Relaxed structures: TiRu2Ge

In TiRu2Ge, every Ti atom was replaced by Zr or Hf. Each began in the structure of TiRu2Ge, and the atoms and the lattice relaxed within its symmetry.

TiRu2Ge (P4/mmm), relaxed in r2SCAN (VASP):
{"group": "P4/mmm", "cell": {"a": 4.232, "c": 3.094}, "sites": [["Ge", "1c", 0.5, 0.5, 0], ["Ru", "2e", 0, 0.5, 0.5], ["Ti", "1a", 0, 0, 0]]}

TiRu2Ge (P4/mmm), relaxed in PBEsol (VASP):
{"group": "P4/mmm", "cell": {"a": 4.209, "c": 3.074}, "sites": [["Ge", "1c", 0.5, 0.5, 0], ["Ru", "2e", 0, 0.5, 0.5], ["Ti", "1a", 0, 0, 0]]}

TiRu2Ge (P4/mmm), relaxed in GAM (VASP):
{"group": "P4/mmm", "cell": {"a": 4.24, "c": 3.08}, "sites": [["Ge", "1c", 0.5, 0.5, 0], ["Ru", "2e", 0, 0.5, 0.5], ["Ti", "1a", 0, 0, 0]]}

TiRu2Ge (P4/mmm), relaxed in LDA (ABINIT):
{"group": "P4/mmm", "cell": {"a": 4.178, "c": 3.055}, "sites": [["Ge", "1c", 0.5, 0.5, 0], ["Ru", "2e", 0, 0.5, 0.5], ["Ti", "1a", 0, 0, 0]]}

TiRu2Ge (P4/mmm), relaxed in MS2 (GPAW):
{"group": "P4/mmm", "cell": {"a": 4.221, "c": 3.081}, "sites": [["Ge", "1c", 0.5, 0.5, 0], ["Ru", "2e", 0, 0.5, 0.5], ["Ti", "1a", 0, 0, 0]]}

ZrRu2Ge (P4/mmm), relaxed in PBEsol (VASP):
{"group": "P4/mmm", "cell": {"a": 4.286, "c": 3.262}, "sites": [["Ge", "1c", 0.5, 0.5, 0], ["Ru", "2e", 0, 0.5, 0.5], ["Zr", "1a", 0, 0, 0]]}

ZrRu2Ge (P4/mmm), relaxed in GAM (VASP):
{"group": "P4/mmm", "cell": {"a": 4.347, "c": 3.245}, "sites": [["Ge", "1c", 0.5, 0.5, 0], ["Ru", "2e", 0, 0.5, 0.5], ["Zr", "1a", 0, 0, 0]]}

ZrRu2Ge (P4/mmm), relaxed in LDA (ABINIT):
{"group": "P4/mmm", "cell": {"a": 4.254, "c": 3.246}, "sites": [["Ge", "1c", 0.5, 0.5, 0], ["Ru", "2e", 0, 0.5, 0.5], ["Zr", "1a", 0, 0, 0]]}

ZrRu2Ge (P4/mmm), relaxed in MS2 (GPAW):
{"group": "P4/mmm", "cell": {"a": 4.308, "c": 3.247}, "sites": [["Ge", "1c", 0.5, 0.5, 0], ["Ru", "2e", 0, 0.5, 0.5], ["Zr", "1a", 0, 0, 0]]}

HfRu2Ge (P4/mmm), relaxed in r2SCAN (VASP):
{"group": "P4/mmm", "cell": {"a": 4.319, "c": 3.217}, "sites": [["Ge", "1c", 0.5, 0.5, 0], ["Hf", "1a", 0, 0, 0], ["Ru", "2e", 0, 0.5, 0.5]]}

HfRu2Ge (P4/mmm), relaxed in PBEsol (VASP):
{"group": "P4/mmm", "cell": {"a": 4.292, "c": 3.211}, "sites": [["Ge", "1c", 0.5, 0.5, 0], ["Hf", "1a", 0, 0, 0], ["Ru", "2e", 0, 0.5, 0.5]]}

HfRu2Ge (P4/mmm), relaxed in GAM (VASP):
{"group": "P4/mmm", "cell": {"a": 4.338, "c": 3.21}, "sites": [["Ge", "1c", 0.5, 0.5, 0], ["Hf", "1a", 0, 0, 0], ["Ru", "2e", 0, 0.5, 0.5]]}

HfRu2Ge (P4/mmm), relaxed in LDA (ABINIT):
{"group": "P4/mmm", "cell": {"a": 4.252, "c": 3.185}, "sites": [["Ge", "1c", 0.5, 0.5, 0], ["Hf", "1a", 0, 0, 0], ["Ru", "2e", 0, 0.5, 0.5]]}

HfRu2Ge (P4/mmm), relaxed in MS2 (GPAW):
{"group": "P4/mmm", "cell": {"a": 4.306, "c": 3.206}, "sites": [["Ge", "1c", 0.5, 0.5, 0], ["Hf", "1a", 0, 0, 0], ["Ru", "2e", 0, 0.5, 0.5]]}

HfRu2Ge (P4/mmm), held on the lattice of TiRu2Ge, relaxed in r2SCAN (VASP):
{"group": "P4/mmm", "cell": {"a": 4.232, "c": 3.094}, "sites": [["Ge", "1c", 0.5, 0.5, 0], ["Hf", "1a", 0, 0, 0], ["Ru", "2e", 0, 0.5, 0.5]]}

HfRu2Ge (P4/mmm), held on the lattice of TiRu2Ge, relaxed in PBEsol (VASP):
{"group": "P4/mmm", "cell": {"a": 4.209, "c": 3.074}, "sites": [["Ge", "1c", 0.5, 0.5, 0], ["Hf", "1a", 0, 0, 0], ["Ru", "2e", 0, 0.5, 0.5]]}

HfRu2Ge (P4/mmm), held on the lattice of TiRu2Ge, relaxed in GAM (VASP):
{"group": "P4/mmm", "cell": {"a": 4.24, "c": 3.08}, "sites": [["Ge", "1c", 0.5, 0.5, 0], ["Hf", "1a", 0, 0, 0], ["Ru", "2e", 0, 0.5, 0.5]]}

HfRu2Ge (P4/mmm), held on the lattice of TiRu2Ge, relaxed in LDA (ABINIT):
{"group": "P4/mmm", "cell": {"a": 4.178, "c": 3.055}, "sites": [["Ge", "1c", 0.5, 0.5, 0], ["Hf", "1a", 0, 0, 0], ["Ru", "2e", 0, 0.5, 0.5]]}

HfRu2Ge (P4/mmm), held on the lattice of TiRu2Ge, relaxed in MS2 (GPAW):
{"group": "P4/mmm", "cell": {"a": 4.221, "c": 3.081}, "sites": [["Ge", "1c", 0.5, 0.5, 0], ["Hf", "1a", 0, 0, 0], ["Ru", "2e", 0, 0.5, 0.5]]}
